Relaxed structures: Ti2CoNi2Si4

One point defect at a time was put into Ti2CoNi2Si4: Co-on-Ti antisite; Ni vacancy; Si-on-Ni antisite. The perfect cell has 36 atoms. Its lattice was held, and the atoms relaxed.

A neutral Co-on-Ti antisite in Ti2CoNi2Si4 (P-3m1), 36-atom cell, spin-polarized, relaxed in r2SCAN:
{"group": "P3m1", "cell": {"a": 7.737, "c": 9.576}, "sites": [["Co", "1a", 0, 0, 0.7464], ["Co", "1a", 0, 0, 0.9928], ["Co", "3d", 0.0001, 0.5001, 0.9998], ["Ni", "1b", "1/3", "2/3", 0.6593], ["Ni", "1c", "2/3", "1/3", 0.3468], ["Ni", "3d", 0.1657, 0.3314, 0.3389], ["Ni", "3d", 0.3283, 0.1641, 0.664], ["Si", "1b", "1/3", "2/3", 0.4164], ["Si", "1b", "1/3", "2/3", 0.9217], ["Si", "1c", "2/3", "1/3", 0.0809], ["Si", "1c", "2/3", "1/3", 0.5857], ["Si", "3d", 0.1654, 0.3307, 0.5815], ["Si", "3d", 0.1687, 0.3373, 0.0784], ["Si", "3d", 0.3298, 0.1649, 0.418], ["Si", "3d", 0.3336, 0.1668, 0.9205], ["Ti", "1a", 0, 0, 0.2383], ["Ti", "3d", 0.0036, 0.5018, 0.7527], ["Ti", "3d", 0.5008, 0.0017, 0.2503]]}

A neutral Co-on-Ti antisite in Ti2CoNi2Si4 (P-3m1), 36-atom cell, spin-polarized, relaxed in PBEsol:
{"group": "P3m1", "cell": {"a": 7.74, "c": 9.468}, "sites": [["Co", "1a", 0, 0, 0.7418], ["Co", "1a", 0, 0, 0.9932], ["Co", "3d", 0.0004, 0.5002, 0.9995], ["Ni", "1b", "1/3", "2/3", 0.6607], ["Ni", "1c", "2/3", "1/3", 0.3444], ["Ni", "3d", 0.1655, 0.331, 0.339], ["Ni", "3d", 0.3298, 0.1649, 0.6647], ["Si", "1b", "1/3", "2/3", 0.4156], ["Si", "1b", "1/3", "2/3", 0.9218], ["Si", "1c", "2/3", "1/3", 0.0811], ["Si", "1c", "2/3", "1/3", 0.5868], ["Si", "3d", 0.1636, 0.3271, 0.5847], ["Si", "3d", 0.168, 0.3361, 0.079], ["Si", "3d", 0.3308, 0.1654, 0.9192], ["Si", "3d", 0.3311, 0.1655, 0.4162], ["Ti", "1a", 0, 0, 0.2395], ["Ti", "3d", 0.0035, 0.5017, 0.7524], ["Ti", "3d", 0.5006, 0.0012, 0.2504]]}

A neutral Ni vacancy in Ti2CoNi2Si4 (P-3m1), 36-atom cell, relaxed in r2SCAN:
{"group": "P3m1", "cell": {"a": 7.737, "c": 9.576}, "sites": [["Co", "1a", 0, 0, 0.002], ["Co", "3d", 0.5003, 0.0006, 0.998], ["Ni", "1c", "2/3", "1/3", 0.3393], ["Ni", "3d", 0.1668, 0.3337, 0.3415], ["Ni", "3d", 0.3349, 0.1674, 0.6613], ["Si", "1b", "1/3", "2/3", 0.4387], ["Si", "1b", "1/3", "2/3", 0.9343], ["Si", "1c", "2/3", "1/3", 0.081], ["Si", "1c", "2/3", "1/3", 0.5916], ["Si", "3d", 0.1572, 0.3145, 0.5779], ["Si", "3d", 0.1657, 0.3313, 0.079], ["Si", "3d", 0.3389, 0.1694, 0.4174], ["Si", "3d", 0.3436, 0.1718, 0.9129], ["Ti", "1a", 0, 0, 0.2497], ["Ti", "1a", 0, 0, 0.7602], ["Ti", "3d", 0.0017, 0.5009, 0.2482], ["Ti", "3d", 0.038, 0.519, 0.7442]]}

A neutral Ni vacancy in Ti2CoNi2Si4 (P-3m1), 36-atom cell, relaxed in PBEsol:
{"group": "P3m1", "cell": {"a": 7.74, "c": 9.468}, "sites": [["Co", "1a", 0, 0, 0.002], ["Co", "3d", 0.5001, 0.0003, 0.9977], ["Ni", "1c", "2/3", "1/3", 0.3385], ["Ni", "3d", 0.167, 0.3339, 0.34], ["Ni", "3d", 0.3348, 0.1674, 0.6625], ["Si", "1b", "1/3", "2/3", 0.4382], ["Si", "1b", "1/3", "2/3", 0.9337], ["Si", "1c", "2/3", "1/3", 0.0813], ["Si", "1c", "2/3", "1/3", 0.594], ["Si", "3d", 0.1578, 0.3156, 0.5801], ["Si", "3d", 0.1656, 0.3312, 0.0787], ["Si", "3d", 0.3385, 0.1693, 0.4159], ["Si", "3d", 0.3439, 0.1719, 0.9135], ["Ti", "1a", 0, 0, 0.2495], ["Ti", "1a", 0, 0, 0.7605], ["Ti", "3d", 0.0023, 0.5011, 0.2481], ["Ti", "3d", 0.0397, 0.5198, 0.7436]]}

A neutral Si-on-Ni antisite in Ti2CoNi2Si4 (P-3m1), 36-atom cell, relaxed in r2SCAN:
{"group": "P3m1", "cell": {"a": 7.737, "c": 9.576}, "sites": [["Co", "1a", 0, 0, 0.0029], ["Co", "3d", 0.5, 0, 0.0002], ["Ni", "1c", "2/3", "1/3", 0.3397], ["Ni", "3d", 0.1661, 0.3322, 0.3413], ["Ni", "3d", 0.3338, 0.1669, 0.6608], ["Si", "1b", "1/3", "2/3", 0.3893], ["Si", "1b", "1/3", "2/3", 0.6405], ["Si", "1b", "1/3", "2/3", 0.9392], ["Si", "1c", "2/3", "1/3", 0.0793], ["Si", "1c", "2/3", "1/3", 0.5816], ["Si", "3d", 0.1574, 0.3147, 0.5799], ["Si", "3d", 0.1649, 0.3297, 0.0836], ["Si", "3d", 0.3319, 0.1659, 0.9234], ["Si", "3d", 0.3366, 0.1683, 0.4137], ["Ti", "1a", 0, 0, 0.2528], ["Ti", "1a", 0, 0, 0.7578], ["Ti", "3d", 0.5028, 0.0056, 0.2477], ["Ti", "3d", 0.5036, 0.0072, 0.755]]}

A neutral Si-on-Ni antisite in Ti2CoNi2Si4 (P-3m1), 36-atom cell, relaxed in PBEsol:
{"group": "P3m1", "cell": {"a": 7.74, "c": 9.468}, "sites": [["Co", "1c", "2/3", "1/3", 0.0036], ["Co", "3d", 0.1671, 0.3342, 0.0015], ["Ni", "1b", "1/3", "2/3", 0.3416], ["Ni", "3d", 0.0017, 0.5009, 0.665], ["Ni", "3d", 0.337, 0.1685, 0.3396], ["Si", "1a", 0, 0, 0.3782], ["Si", "1a", 0, 0, 0.6222], ["Si", "1a", 0, 0, 0.9406], ["Si", "1b", "1/3", "2/3", 0.0796], ["Si", "1b", "1/3", "2/3", 0.5895], ["Si", "3d", 0.0007, 0.5004, 0.9222], ["Si", "3d", 0.0035, 0.5018, 0.4148], ["Si", "3d", 0.338, 0.169, 0.0835], ["Si", "3d", 0.3564, 0.1782, 0.5821], ["Ti", "1c", "2/3", "1/3", 0.2532], ["Ti", "1c", "2/3", "1/3", 0.7602], ["Ti", "3d", 0.1627, 0.3254, 0.7543], ["Ti", "3d", 0.1703, 0.3406, 0.2473]]}
